Relaxed structures: HfN

In HfN, a fraction x of the Hf atoms was replaced by In. Every composition used one cell of 8 atoms with 4 of these sites, and the atoms and the lattice relaxed.

HfN (Fm-3m), relaxed in TM (VASP):
{"group": "Fm-3m", "cell": {"a": 4.507}, "sites": [["Hf", "4a", 0, 0, 0], ["N", "4b", 0, 0, 0.5]]}

Hf3InN4 (Pm-3m), relaxed in r2SCAN (our DFT code):
{"group": "Pm-3m", "cell": {"a": 4.579}, "sites": [["Hf", "3c", 0, 0.5, 0.5], ["In", "1a", 0, 0, 0], ["N", "1b", 0.5, 0.5, 0.5], ["N", "3d", 0, 0, 0.5]]}

Hf3InN4 (Pm-3m), relaxed in r2SCAN+SOC (our DFT code):
{"group": "Pm-3m", "cell": {"a": 4.578}, "sites": [["Hf", "3c", 0, 0.5, 0.5], ["In", "1a", 0, 0, 0], ["N", "1b", 0.5, 0.5, 0.5], ["N", "3d", 0, 0, 0.5]]}

Hf3InN4 (Pm-3m), relaxed in HSE06 (our DFT code):
{"group": "Pm-3m", "cell": {"a": 4.569}, "sites": [["Hf", "3c", 0, 0.5, 0.5], ["In", "1a", 0, 0, 0], ["N", "1b", 0.5, 0.5, 0.5], ["N", "3d", 0, 0, 0.5]]}

Hf3InN4 (Pm-3m), relaxed in LDA (SIESTA):
{"group": "Pm-3m", "cell": {"a": 4.528}, "sites": [["Hf", "3c", 0, 0.5, 0.5], ["In", "1a", 0, 0, 0], ["N", "1b", 0.5, 0.5, 0.5], ["N", "3d", 0, 0, 0.5]]}

HfInN2 (P4/mmm), relaxed in AM05 (VASP):
{"group": "P4/mmm", "cell": {"a": 3.229, "c": 4.673}, "sites": [["Hf", "1d", 0.5, 0.5, 0.5], ["In", "1a", 0, 0, 0], ["N", "1b", 0, 0, 0.5], ["N", "1c", 0.5, 0.5, 0]]}

HfInN2 (P4/mmm), relaxed in r2SCAN+SOC (our DFT code):
{"group": "P4/mmm", "cell": {"a": 3.254, "c": 4.689}, "sites": [["Hf", "1d", 0.5, 0.5, 0.5], ["In", "1a", 0, 0, 0], ["N", "1b", 0, 0, 0.5], ["N", "1c", 0.5, 0.5, 0]]}

HfInN2 (P4/mmm), relaxed in TM (VASP):
{"group": "P4/mmm", "cell": {"a": 3.246, "c": 4.672}, "sites": [["Hf", "1d", 0.5, 0.5, 0.5], ["In", "1a", 0, 0, 0], ["N", "1b", 0, 0, 0.5], ["N", "1c", 0.5, 0.5, 0]]}

HfInN2 (P4/mmm), relaxed in HSE06 (our DFT code):
{"group": "P4/mmm", "cell": {"a": 3.245, "c": 4.679}, "sites": [["Hf", "1d", 0.5, 0.5, 0.5], ["In", "1a", 0, 0, 0], ["N", "1b", 0, 0, 0.5], ["N", "1c", 0.5, 0.5, 0]]}

HfInN2 (P4/mmm), relaxed in LDA (SIESTA):
{"group": "P4/mmm", "cell": {"a": 3.214, "c": 4.666}, "sites": [["Hf", "1d", 0.5, 0.5, 0.5], ["In", "1a", 0, 0, 0], ["N", "1b", 0, 0, 0.5], ["N", "1c", 0.5, 0.5, 0]]}

HfIn3N4 (Pm-3m), relaxed in r2SCAN+SOC (our DFT code):
{"group": "Pm-3m", "cell": {"a": 4.673}, "sites": [["Hf", "1b", 0.5, 0.5, 0.5], ["In", "3d", 0, 0, 0.5], ["N", "1a", 0, 0, 0], ["N", "3c", 0, 0.5, 0.5]]}

HfIn3N4 (Pm-3m), relaxed in HSE06 (our DFT code):
{"group": "Pm-3m", "cell": {"a": 4.662}, "sites": [["Hf", "1b", 0.5, 0.5, 0.5], ["In", "3d", 0, 0, 0.5], ["N", "1a", 0, 0, 0], ["N", "3c", 0, 0.5, 0.5]]}

HfIn3N4 (Pm-3m), relaxed in LDA (SIESTA):
{"group": "Pm-3m", "cell": {"a": 4.637}, "sites": [["Hf", "1b", 0.5, 0.5, 0.5], ["In", "3d", 0, 0, 0.5], ["N", "1a", 0, 0, 0], ["N", "3c", 0, 0.5, 0.5]]}
